Relaxed structures: AcCuTeO6

Shear strain was applied to AcCuTeO6 between [11-20] and [0001]. The strain is the decrease of the right angle between them, in hundredths of a radian. Indices refer to the conventional cell of the ordered crystal (P312). Only the atoms relaxed in the strained cells.

AcCuTeO6 (P312), spin-polarized, relaxed in AM05 (VASP):
{"group": "P312", "cell": {"a": 5.188, "c": 5.374}, "sites": [["Ac", "1d", "1/3", "2/3", 0.5], ["Cu", "1a", 0, 0, 0], ["O", "6l", 0.3425, 0.0479, 0.7941], ["Te", "1e", "2/3", "1/3", 0]]}

AcCuTeO6 (P312), spin-polarized, relaxed in r2SCAN+rVV10 (our DFT code):
{"group": "P312", "cell": {"a": 5.156, "c": 5.385}, "sites": [["Ac", "1d", "1/3", "2/3", 0.5], ["Cu", "1a", 0, 0, 0], ["O", "6l", 0.3418, 0.0495, 0.7959], ["Te", "1e", "2/3", "1/3", 0]]}

AcCuTeO6 (P312), +1.2% shear strain between [11-20] and [0001], spin-polarized, relaxed in HSE06 (our DFT code):
{"group": "C2", "cell": {"a": 5.157, "b": 8.932, "c": 5.394, "beta": 90.69}, "sites": [["Ac", "2b", 0, 0.3332, 0.5], ["Cu", "2a", 0, 0.0001, 0], ["O", "4c", 0.1238, 0.8287, 0.2017], ["O", "4c", 0.1841, 0.5245, 0.2023], ["O", "4c", 0.198, 0.147, 0.2018], ["Te", "2a", 0, 0.6664, 0]]}

AcCuTeO6 (P312), +1.2% shear strain between [11-20] and [0001], spin-polarized, relaxed in PBEsol (our DFT code):
{"group": "C2", "cell": {"a": 5.175, "b": 8.964, "c": 5.364, "beta": 90.69}, "sites": [["Ac", "2b", 0, 0.3332, 0.5], ["Cu", "2a", 0, 0.0001, 0], ["O", "4c", 0.1242, 0.8293, 0.2059], ["O", "4c", 0.1846, 0.5238, 0.2067], ["O", "4c", 0.1967, 0.1471, 0.206], ["Te", "2a", 0, 0.6664, 0]]}

AcCuTeO6 (P312), +1.2% shear strain between [11-20] and [0001], spin-polarized, relaxed in r2SCAN (our DFT code):
{"group": "C2", "cell": {"a": 5.171, "b": 8.957, "c": 5.408, "beta": 90.69}, "sites": [["Ac", "2b", 0, 0.3332, 0.5], ["Cu", "2a", 0, 0.0001, 0], ["O", "4c", 0.1233, 0.8288, 0.2029], ["O", "4c", 0.1845, 0.5246, 0.2036], ["O", "4c", 0.198, 0.1467, 0.2031], ["Te", "2a", 0, 0.6664, 0]]}

AcCuTeO6 (P312), +1.2% shear strain between [11-20] and [0001], spin-polarized, relaxed in r2SCAN+rVV10 (our DFT code):
{"group": "C2", "cell": {"a": 5.157, "b": 8.932, "c": 5.384, "beta": 90.69}, "sites": [["Ac", "2b", 0, 0.3332, 0.5], ["Cu", "2a", 0, 0.0001, 0], ["O", "4c", 0.1228, 0.8291, 0.2039], ["O", "4c", 0.1851, 0.5246, 0.2046], ["O", "4c", 0.1977, 0.1464, 0.204], ["Te", "2a", 0, 0.6664, 0]]}

AcCuTeO6 (P312), +2.4% shear strain between [11-20] and [0001], spin-polarized, relaxed in HSE06 (our DFT code):
{"group": "C2", "cell": {"a": 5.157, "b": 8.932, "c": 5.394, "beta": 91.38}, "sites": [["Ac", "2b", 0, 0.3331, 0.5], ["Cu", "2a", 0, 0.0003, 0], ["O", "4c", 0.1252, 0.8287, 0.2014], ["O", "4c", 0.1863, 0.5244, 0.2027], ["O", "4c", 0.2001, 0.1472, 0.2017], ["Te", "2a", 0, 0.6662, 0]]}

AcCuTeO6 (P312), +2.4% shear strain between [11-20] and [0001], spin-polarized, relaxed in PBEsol (our DFT code):
{"group": "C2", "cell": {"a": 5.176, "b": 8.964, "c": 5.365, "beta": 91.38}, "sites": [["Ac", "2b", 0, 0.333, 0.5], ["Cu", "2a", 0, 0.0002, 0], ["O", "4c", 0.1255, 0.8294, 0.2057], ["O", "4c", 0.1868, 0.5236, 0.2072], ["O", "4c", 0.1988, 0.1474, 0.2058], ["Te", "2a", 0, 0.6661, 0]]}

AcCuTeO6 (P312), +2.4% shear strain between [11-20] and [0001], spin-polarized, relaxed in r2SCAN (our DFT code):
{"group": "C2", "cell": {"a": 5.172, "b": 8.957, "c": 5.408, "beta": 91.38}, "sites": [["Ac", "2b", 0, 0.3331, 0.5], ["Cu", "2a", 0, 0.0002, 0], ["O", "4c", 0.1248, 0.8289, 0.2026], ["O", "4c", 0.1867, 0.5244, 0.2041], ["O", "4c", 0.2002, 0.147, 0.203], ["Te", "2a", 0, 0.6662, 0]]}

AcCuTeO6 (P312), +2.4% shear strain between [11-20] and [0001], spin-polarized, relaxed in r2SCAN+rVV10 (our DFT code):
{"group": "C2", "cell": {"a": 5.157, "b": 8.932, "c": 5.384, "beta": 91.38}, "sites": [["Ac", "2b", 0, 0.333, 0.5], ["Cu", "2a", 0, 0.0002, 0], ["O", "4c", 0.1242, 0.8292, 0.2036], ["O", "4c", 0.1873, 0.5244, 0.205], ["O", "4c", 0.1999, 0.1467, 0.2039], ["Te", "2a", 0, 0.6661, 0]]}

AcCuTeO6 (P312), +3.6% shear strain between [11-20] and [0001], spin-polarized, relaxed in HSE06 (our DFT code):
{"group": "C2", "cell": {"a": 5.158, "b": 8.932, "c": 5.395, "beta": 92.06}, "sites": [["Ac", "2b", 0, 0.3331, 0.5], ["Cu", "2a", 0, 0.0004, 0], ["O", "4c", 0.1265, 0.8287, 0.2012], ["O", "4c", 0.1885, 0.5243, 0.2032], ["O", "4c", 0.2023, 0.1473, 0.2016], ["Te", "2a", 0, 0.6659, 0]]}

AcCuTeO6 (P312), +3.6% shear strain between [11-20] and [0001], spin-polarized, relaxed in PBEsol (our DFT code):
{"group": "C2", "cell": {"a": 5.176, "b": 8.964, "c": 5.365, "beta": 92.06}, "sites": [["Ac", "2b", 0, 0.3328, 0.5], ["Cu", "2a", 0, 0.0003, 0], ["O", "4c", 0.1265, 0.8294, 0.2055], ["O", "4c", 0.189, 0.5235, 0.2077], ["O", "4c", 0.2009, 0.1476, 0.2056], ["Te", "2a", 0, 0.6658, 0]]}

AcCuTeO6 (P312), +3.6% shear strain between [11-20] and [0001], spin-polarized, relaxed in r2SCAN (our DFT code):
{"group": "C2", "cell": {"a": 5.172, "b": 8.957, "c": 5.409, "beta": 92.06}, "sites": [["Ac", "2b", 0, 0.333, 0.5], ["Cu", "2a", 0, 0.0004, 0], ["O", "4c", 0.126, 0.8289, 0.2024], ["O", "4c", 0.1889, 0.5243, 0.2045], ["O", "4c", 0.2023, 0.1472, 0.2029], ["Te", "2a", 0, 0.6659, 0]]}

AcCuTeO6 (P312), +3.6% shear strain between [11-20] and [0001], spin-polarized, relaxed in AM05 (VASP):
{"group": "C2", "cell": {"a": 5.189, "b": 8.986, "c": 5.375, "beta": 92.06}, "sites": [["Ac", "2b", 0, 0.3329, 0.5], ["Cu", "2a", 0, 0.0003, 0], ["O", "4c", 0.1272, 0.8289, 0.2051], ["O", "4c", 0.1879, 0.5236, 0.2074], ["O", "4c", 0.2014, 0.148, 0.2053], ["Te", "2a", 0, 0.6658, 0]]}

AcCuTeO6 (P312), +3.6% shear strain between [11-20] and [0001], spin-polarized, relaxed in r2SCAN+rVV10 (our DFT code):
{"group": "C2", "cell": {"a": 5.158, "b": 8.932, "c": 5.385, "beta": 92.06}, "sites": [["Ac", "2b", 0, 0.3329, 0.5], ["Cu", "2a", 0, 0.0004, 0], ["O", "4c", 0.1253, 0.8292, 0.2034], ["O", "4c", 0.1895, 0.5243, 0.2055], ["O", "4c", 0.202, 0.1469, 0.2038], ["Te", "2a", 0, 0.6659, 0]]}
